Relaxed structures: TiSiC2

In TiSiC2, every Ti atom was replaced by Zr, Hf or W. Each began in the structure of TiSiC2, and the atoms and the lattice relaxed within its symmetry.

ZrSiC2 (P63mc), held on the lattice of TiSiC2, relaxed in PBE (VASP):
{"group": "P6_3mc", "cell": {"a": 3.193, "c": 10.725}, "sites": [["C", "2a", 0, 0, 0.0187], ["C", "2b", "1/3", "2/3", 0.2344], ["Si", "2a", 0, 0, 0.1887], ["Zr", "2b", "1/3", "2/3", 0.4342]]}
